Computed properties of Sc5Ga3N8 (R-3m)

This crystal was derived from Sc5Al3N8 (R-3m; itself made from ScN by substitution) by replacing Al by Ga.

r2SCAN: meta-GGA DFT, gave the structure
HSE06: hybrid DFT, relaxed for itself

Computing times, on virtual CPUs of a shared Intel Xeon server
Method | k-points | One run
r2SCAN | 10×10×10 | 2.4 min on 2 CPUs
r2SCAN0 | 5×5×5 | 87 s on 4 CPUs
HSE06 | 5×5×5 | 53 s on 4 CPUs
One run is the wall time to compute the 16-atom cell from scratch, at fixed geometry with those k-points, plus any analysis of its bands, orbitals and charges, which differs between methods. Semilocal runs correct the energies, forces and stresses of r2SCAN0 and HSE06 for a coarse k-mesh, and a single run's time leaves them out.

For the thermal conductivity, force constants were fitted to randomly displaced supercells, with k-meshes of their own, for the phonons' Boltzmann equation with three-phonon, four-phonon and isotope scattering. The crystal is perfect, ordered and at its 0 K volume, and conduction and scattering by electrons are left out. With r2SCAN or PBEsol, half of about 90 measured crystals came within a fifth and nine in ten within a factor of 2, not counting the softest and most anharmonic, for which no value is given. Heat that tunnels between modes is added, by Wigner's formula. A random alloy can conduct several times less than an ordered one, and tens of times less if its masses differ widely. A learned potential lacks long-range dipole forces, and is typically 10 to 25% from DFT. The HSE06 k-mesh is coarse, which can put its gap about 0.05 eV off.

Property | Method and value
Band gap (eV) | r2SCAN gives 1.26, HSE06 gives 1.96
Formation energy (eV/atom) | r2SCAN gives −1.411, HSE06 gives −1.314
Volume per atom (Å³) | r2SCAN gives 10.62, HSE06 gives 10.55
Mean lattice thermal conductivity at 300 K (W/(m K)) | r2SCAN gives 8.9

In r2SCAN the gap is indirect; the valence edge is mainly N p; the conduction edge is mainly Sc d. r2SCAN0 typically makes a semiconductor's gap 0.7 eV too wide. The hybrid r2SCAN0 in a DFT program disagrees on the band gap, giving 2.96 eV.

At 0 K, r2SCAN finds no imaginary vibration at the zone centre.

The crystal is trigonal (R-3m). Its primitive cell in POSCAR format:
Sc5Ga3N8
1.0
-3.1298 0 0
1.5649 -2.7105 0
1.5649 0.9035 20.0225
N Ga Sc
8 3 5
Direct
0.3761 0.688 0.0641
0.6239 0.312 0.9359
0.8786 0.9393 0.8178
0.1256 0.5628 0.6884
0.3727 0.1863 0.559
0.6273 0.8137 0.441
0.8744 0.4372 0.3116
0.1214 0.0607 0.1822
0.7488 0.3744 0.1232
0.2512 0.6256 0.8768
0 0.5 0.5
0 0 0
0.5026 0.2513 0.7539
0.7486 0.8743 0.6229
0.2514 0.1257 0.3771
0.4974 0.7487 0.2461